Relaxed structures: HfGe2

In HfGe2, one Ge atom in 20 (8-fold site) was replaced by Si, Sn or Sb. All runs used one cell of 30 atoms, in which the atoms and the lattice relaxed.

HfGe2 (C2/c), relaxed in r2SCAN:
{"group": "C2/c", "cell": {"a": 3.786, "b": 15.046, "c": 3.748, "beta": 90.08}, "sites": [["Ge", "4e", 0, 0.2502, 0.75], ["Ge", "4e", 0, 0.4407, 0.25], ["Hf", "4e", 0, 0.1066, 0.25]]}

HfGe2 (C2/c), relaxed in PBEsol:
{"group": "C2/c", "cell": {"a": 3.776, "b": 14.773, "c": 3.744, "beta": 90.04}, "sites": [["Ge", "4e", 0, 0.2501, 0.25], ["Ge", "4e", 0, 0.439, 0.75], ["Hf", "4e", 0, 0.105, 0.75]]}

HfGe2 (C2/c), relaxed in HSE06:
{"group": "C2/c", "cell": {"a": 3.796, "b": 14.987, "c": 3.751, "beta": 90.08}, "sites": [["Ge", "4e", 0, 0.2502, 0.75], ["Ge", "4e", 0, 0.44, 0.25], ["Hf", "4e", 0, 0.1062, 0.25]]}

Si substituting for Ge (8-fold site) in HfGe2 (C2/c), 1 in 20, relaxed in r2SCAN:
30
Lattice="-3.7727 0 -7.4764 7.5592 0 -3.7452 1.8863 -7.5208 3.7382" pbc="T T T"
Hf 3.786 -1.617 -8.431
Ge 0.013 -3.764 -6.553
Hf 1.895 -5.913 -6.546
Hf 5.672 -5.914 -6.548
Ge 3.792 -3.766 -6.54
Ge -1.882 -0.894 -6.545
Ge 1.897 -0.888 -6.547
Ge 5.672 -0.892 -6.548
Ge 0.001 -6.627 -4.676
Ge 3.785 -6.627 -4.676
Ge -1.911 -3.757 -4.706
Ge 1.893 -3.755 -4.676
Hf 0.003 -1.607 -4.676
Hf 3.783 -1.607 -4.676
Ge 5.697 -3.757 -4.646
Hf 1.89 -5.913 -2.806
Hf 5.684 -5.907 -2.807
Ge -0.007 -3.766 -2.812
Ge 3.772 -3.764 -2.799
Si 7.559 -3.765 -2.81
Ge 1.888 -0.888 -2.805
Ge 5.667 -0.894 -2.806
Ge 5.701 -3.755 -0.964
Ge 0 -6.631 -0.938
Ge 3.779 -6.627 -0.938
Ge 7.558 -6.631 -0.937
Ge 1.857 -3.755 -0.911
Hf -0.001 -1.617 -0.921
Hf 3.779 -1.608 -0.938
Hf 1.874 -5.907 0.932

Si substituting for Ge (8-fold site) in HfGe2 (C2/c), 1 in 20, relaxed in PBEsol:
30
Lattice="-3.7652 0 -7.4716 7.5395 0 -3.7404 1.8826 -7.3818 3.7358" pbc="T T T"
Hf 3.775 -1.562 -8.423
Hf 1.889 -5.828 -6.54
Hf 5.656 -5.828 -6.542
Ge 0.012 -3.693 -6.549
Ge 3.782 -3.694 -6.533
Ge -1.879 -0.904 -6.541
Ge 1.891 -0.899 -6.542
Ge 5.656 -0.903 -6.542
Ge 0 -6.478 -4.672
Ge 3.774 -6.478 -4.671
Ge -1.907 -3.689 -4.702
Ge 1.887 -3.688 -4.672
Hf 0.001 -1.553 -4.673
Hf 3.772 -1.553 -4.671
Ge 5.68 -3.689 -4.642
Hf 1.885 -5.828 -2.803
Hf 5.668 -5.822 -2.803
Ge -0.008 -3.694 -2.811
Ge 3.762 -3.693 -2.795
Si 7.539 -3.694 -2.806
Ge 1.882 -0.899 -2.802
Ge 5.653 -0.904 -2.803
Ge 5.685 -3.688 -0.961
Ge 0 -6.481 -0.937
Ge 3.769 -6.478 -0.936
Ge 7.539 -6.481 -0.935
Ge 1.853 -3.688 -0.911
Hf -0.002 -1.562 -0.92
Hf 3.769 -1.555 -0.936
Hf 1.87 -5.822 0.931

Si substituting for Ge (8-fold site) in HfGe2 (C2/c), 1 in 20, relaxed in HSE06:
30
Lattice="-3.7826 0 -7.4845 7.5799 0 -3.7496 1.8913 -7.4907 3.7422" pbc="T T T"
Hf 3.797 -1.603 -8.441
Hf 1.9 -5.897 -6.553
Hf 5.688 -5.898 -6.556
Ge 0.013 -3.749 -6.56
Ge -1.887 -0.901 -6.553
Ge 1.903 -0.895 -6.554
Ge 5.688 -0.9 -6.556
Ge 3.803 -3.75 -6.547
Ge 0.001 -6.59 -4.681
Ge 3.795 -6.59 -4.681
Ge -1.915 -3.742 -4.71
Ge 1.898 -3.74 -4.681
Ge 5.711 -3.742 -4.652
Hf 0.003 -1.593 -4.681
Hf 3.793 -1.593 -4.681
Hf 1.896 -5.897 -2.809
Hf 5.699 -5.891 -2.81
Ge -0.007 -3.75 -2.815
Ge 3.783 -3.749 -2.802
Si 7.579 -3.749 -2.814
Ge 1.893 -0.895 -2.808
Ge 5.683 -0.901 -2.81
Ge 5.716 -3.741 -0.965
Ge 0 -6.593 -0.939
Ge 3.789 -6.59 -0.939
Ge 7.578 -6.593 -0.938
Ge 1.863 -3.741 -0.913
Hf -0.001 -1.603 -0.922
Hf 3.789 -1.595 -0.939
Hf 1.879 -5.891 0.932

Sn substituting for Ge (8-fold site) in HfGe2 (C2/c), 1 in 20, relaxed in r2SCAN:
30
Lattice="-3.8042 0 -7.5293 7.619 0 -3.7699 1.9021 -7.5395 3.7646" pbc="T T T"
Hf 3.806 -1.563 -8.427
Hf 1.905 -5.932 -6.592
Hf 5.716 -5.937 -6.593
Ge -0.012 -3.778 -6.567
Ge 3.789 -3.768 -6.607
Ge -1.91 -0.895 -6.582
Ge 1.893 -0.9 -6.583
Ge 5.716 -0.881 -6.593
Ge 5.672 -3.767 -4.771
Ge 0.018 -6.65 -4.696
Ge 3.796 -6.65 -4.72
Ge 1.907 -3.768 -4.708
Hf 0.003 -1.61 -4.704
Hf 3.811 -1.61 -4.712
Ge -1.858 -3.767 -4.646
Hf 5.666 -5.977 -2.837
Hf 1.909 -5.932 -2.824
Ge 0.025 -3.768 -2.809
Ge 3.826 -3.778 -2.849
Sn 7.618 -3.774 -2.829
Ge 1.921 -0.9 -2.833
Ge 5.724 -0.895 -2.834
Ge 7.614 -6.632 -0.953
Ge 1.966 -3.768 -0.983
Hf 0.008 -1.563 -0.989
Ge 3.809 -6.65 -0.944
Ge 0.004 -6.632 -0.934
Ge 5.652 -3.768 -0.904
Hf 3.809 -1.606 -0.944
Hf 1.952 -5.977 0.95

Sn substituting for Ge (8-fold site) in HfGe2 (C2/c), 1 in 20, relaxed in PBEsol:
30
Lattice="-3.7956 0 -7.5241 7.5957 0 -3.7644 1.8978 -7.4046 3.7621" pbc="T T T"
Hf 3.792 -1.512 -8.421
Hf 1.896 -5.85 -6.586
Hf 5.698 -5.855 -6.586
Ge -0.016 -3.708 -6.559
Ge 3.773 -3.701 -6.604
Ge -1.906 -0.903 -6.577
Ge 1.885 -0.908 -6.577
Ge 5.698 -0.891 -6.586
Ge 5.653 -3.701 -4.766
Ge 0.016 -6.506 -4.692
Ge 3.783 -6.506 -4.715
Ge 1.9 -3.702 -4.704
Hf 0.001 -1.557 -4.698
Hf 3.799 -1.557 -4.709
Ge -1.854 -3.701 -4.641
Hf 1.903 -5.85 -2.821
Hf 5.65 -5.89 -2.832
Ge 0.027 -3.701 -2.803
Ge 3.816 -3.708 -2.848
Sn 7.595 -3.705 -2.824
Ge 1.915 -0.908 -2.83
Ge 5.706 -0.903 -2.83
Ge 1.961 -3.702 -0.982
Hf 0.008 -1.512 -0.986
Ge 0.004 -6.491 -0.933
Ge 3.798 -6.506 -0.942
Ge 7.591 -6.491 -0.95
Ge 5.634 -3.702 -0.902
Hf 3.798 -1.552 -0.942
Hf 1.945 -5.89 0.949

Sn substituting for Ge (8-fold site) in HfGe2 (C2/c), 1 in 20, relaxed in HSE06:
30
Lattice="-3.813 0 -7.5359 7.6375 0 -3.7738 1.9065 -7.5136 3.768" pbc="T T T"
Hf 3.815 -1.554 -8.436
Hf 1.91 -5.918 -6.598
Hf 5.73 -5.923 -6.599
Ge -0.012 -3.764 -6.572
Ge 3.797 -3.756 -6.615
Ge -1.914 -0.901 -6.588
Ge 1.898 -0.906 -6.589
Ge 5.73 -0.888 -6.599
Ge 5.686 -3.754 -4.776
Ge 0.018 -6.617 -4.701
Ge 3.805 -6.617 -4.724
Ge 1.912 -3.755 -4.713
Hf 0.003 -1.599 -4.707
Hf 3.82 -1.599 -4.718
Ge -1.863 -3.754 -4.649
Ge 3.836 -3.764 -2.853
Hf 5.681 -5.959 -2.84
Hf 1.913 -5.918 -2.827
Ge 0.026 -3.756 -2.811
Sn 7.637 -3.761 -2.831
Ge 1.925 -0.906 -2.836
Ge 5.737 -0.901 -2.837
Ge 7.632 -6.6 -0.955
Ge 1.971 -3.755 -0.983
Hf 0.008 -1.554 -0.989
Ge 0.004 -6.6 -0.934
Ge 3.818 -6.617 -0.945
Ge 5.665 -3.755 -0.906
Hf 3.818 -1.594 -0.945
Hf 1.955 -5.959 0.95

Sb substituting for Ge (8-fold site) in HfGe2 (C2/c), 1 in 20, relaxed in r2SCAN:
30
Lattice="-3.8155 0 -7.5483 7.6451 0 -3.7813 1.9078 -7.5208 3.7742" pbc="T T T"
Hf 3.821 -1.56 -8.46
Hf 1.913 -5.931 -6.61
Hf 5.737 -5.928 -6.612
Ge -0.02 -3.767 -6.571
Ge 3.787 -3.757 -6.637
Ge -1.907 -0.882 -6.603
Ge 1.901 -0.904 -6.604
Ge 5.737 -0.897 -6.612
Ge 5.673 -3.755 -4.811
Ge 0.014 -6.625 -4.715
Ge 3.814 -6.625 -4.727
Ge 1.914 -3.758 -4.721
Hf 0.004 -1.589 -4.715
Hf 3.825 -1.589 -4.727
Ge -1.845 -3.755 -4.631
Ge 3.848 -3.767 -2.871
Hf 5.694 -5.955 -2.841
Hf 1.915 -5.931 -2.832
Ge 0.041 -3.757 -2.805
Sb 7.644 -3.762 -2.837
Ge 1.928 -0.904 -2.838
Ge 5.735 -0.882 -2.838
Ge 7.642 -6.633 -0.953
Ge 2 -3.762 -1.004
Hf 0.007 -1.56 -0.981
Ge 0.002 -6.633 -0.941
Ge 3.822 -6.635 -0.947
Ge 5.643 -3.762 -0.89
Hf 3.822 -1.592 -0.947
Hf 1.949 -5.955 0.947

Sb substituting for Ge (8-fold site) in HfGe2 (C2/c), 1 in 20, relaxed in PBEsol:
30
Lattice="-3.8059 0 -7.5392 7.6254 0 -3.7764 1.903 -7.3848 3.7696" pbc="T T T"
Hf 3.81 -1.51 -8.453
Hf 1.907 -5.848 -6.602
Hf 5.722 -5.846 -6.603
Ge -0.023 -3.697 -6.56
Ge 3.775 -3.69 -6.632
Ge -1.9 -0.889 -6.595
Ge 1.895 -0.911 -6.596
Ge 5.722 -0.906 -6.603
Ge 5.659 -3.687 -4.807
Ge 0.013 -6.481 -4.709
Ge 3.805 -6.481 -4.721
Ge 1.909 -3.691 -4.715
Hf 0.004 -1.536 -4.707
Hf 3.814 -1.536 -4.723
Ge -1.841 -3.687 -4.623
Ge 3.841 -3.697 -2.87
Hf 5.682 -5.867 -2.836
Hf 1.911 -5.848 -2.828
Ge 0.043 -3.69 -2.799
Sb 7.625 -3.694 -2.834
Ge 1.923 -0.911 -2.835
Ge 5.718 -0.889 -2.835
Ge 7.622 -6.491 -0.952
Ge 1.998 -3.695 -1.002
Hf 0.008 -1.51 -0.977
Ge 0.002 -6.491 -0.939
Ge 3.812 -6.491 -0.945
Ge 5.626 -3.695 -0.889
Hf 3.812 -1.538 -0.945
Hf 1.942 -5.867 0.945

Sb substituting for Ge (8-fold site) in HfGe2 (C2/c), 1 in 20, relaxed in HSE06:
30
Lattice="-3.825 0 -7.5556 7.6651 0 -3.7854 1.9125 -7.493 3.7778" pbc="T T T"
Hf 3.831 -1.55 -8.472
Hf 1.918 -5.916 -6.617
Hf 5.752 -5.913 -6.618
Ge -0.022 -3.753 -6.576
Ge 3.796 -3.744 -6.645
Ge -1.911 -0.889 -6.61
Ge 1.906 -0.911 -6.611
Ge 5.752 -0.906 -6.618
Ge 5.69 -3.741 -4.816
Ge 0.013 -6.59 -4.72
Ge 3.825 -6.59 -4.731
Ge 1.919 -3.744 -4.726
Hf 0.004 -1.576 -4.719
Hf 3.835 -1.576 -4.733
Ge -1.851 -3.741 -4.635
Ge 3.86 -3.753 -2.875
Hf 1.92 -5.916 -2.834
Hf 5.712 -5.937 -2.843
Ge 0.043 -3.744 -2.806
Sb 7.664 -3.748 -2.841
Ge 1.932 -0.911 -2.841
Ge 5.749 -0.889 -2.841
Ge 7.662 -6.599 -0.954
Ge 2.006 -3.748 -1.003
Hf 0.007 -1.55 -0.979
Ge 0.002 -6.599 -0.942
Ge 3.832 -6.6 -0.948
Ge 5.658 -3.748 -0.893
Hf 3.832 -1.578 -0.948
Hf 1.952 -5.937 0.948
